Tetragonal In4AlBi5 from first principles

This crystal was modelled from In4GaSb5 (I-4; itself made from InSb by substitution) by replacing Ga by Al, then replacing Sb by Bi.

How was it computed?
Structure relaxed by r2SCAN in our DFT code. Relaxed separately: PBEsol (our DFT code) and the machine-learned potential SevenNet-0.

Computing times, on virtual CPUs of a shared Intel Xeon server
Method | k-points | One run
r2SCAN (our DFT code) | 6×6×6 | 4.5 min on 2 CPUs
r2SCAN (VASP) | 6×6×6 | not given
PBEsol (our DFT code) | 6×6×6 | 2.9 min on 2 CPUs
r2SCAN+D3(BJ)-ATM (our DFT code) | 6×6×6 | 4.9 min on 1 CPU
HSE06 (our DFT code) | 6×6×6 | 3.4 min on 16 CPUs
SevenNet-0 | n/a | under 1 s on 1 CPU
One run is the wall time to compute the 10-atom cell from scratch, at fixed geometry with those k-points, plus any analysis of its bands, orbitals and charges, which differs between methods.

The density of states is a broadened average over interpolated bands, and can be 20% or more from the value at the Fermi level itself.

What does the calculation predict?
Property | r2SCAN | PBEsol | SevenNet-0
Formation energy (eV/atom) | −0.066 | 0.065 | 0.022
Volume per atom (Å³) | 37.18 | 36.63 | 39.14
Bulk modulus (GPa) | n/a | n/a | 32
Density of states within 0.4 eV of E_F (states/eV per atom) | 0.07 | 0.11 | n/a

It has no band gap in r2SCAN, and the states at the Fermi level are mainly Bi p. It has none in HSE06 either.

What is known of its stability?
At 0 K, SevenNet-0 finds no imaginary vibration in a supercell of 80 atoms.

Where are the atoms?
The crystal is tetragonal (I-4). Its primitive cell in fractional coordinates:
a, b, c = 8.175, 8.175, 8.175 Å; α, β, γ = 99.6°, 99.6°, 131.79°
Al 0.75 0.25 0.5
In 0.547 0.6504 0.6963
In 0.1493 0.453 0.1034
In 0.3496 0.0459 0.8966
In 0.9541 0.8507 0.3037
Bi 0.1798 0.5821 0.7885
Bi 0.7936 0.3913 0.2115
Bi 0.4179 0.2064 0.5977
Bi 0 0 0
Bi 0.6087 0.8202 0.4023